Relaxed structures: Pt

In pure Pt, one Pt atom in 27 was replaced by Cu or Pd. All runs used one cell of 27 atoms, in which the atoms and the lattice relaxed.

Cu substituting for Pt in Pt (Fm-3m), 1 in 27, relaxed in r2SCAN:
{"group": "Fm-3m", "cell": {"a": 11.789}, "sites": [["Cu", "4a", 0, 0, 0], ["Pt", "24e", 0, 0, 0.3328], ["Pt", "32f", 0.1667, 0.1667, 0.3333], ["Pt", "48h", 0, 0.1645, 0.1645]]}

Pd substituting for Pt in Pt (Fm-3m), 1 in 27, relaxed in r2SCAN:
{"group": "Fm-3m", "cell": {"a": 11.815}, "sites": [["Pd", "4a", 0, 0, 0], ["Pt", "24e", 0, 0, 0.333], ["Pt", "32f", 0.1667, 0.1667, 0.3333], ["Pt", "48h", 0, 0.1663, 0.1663]]}
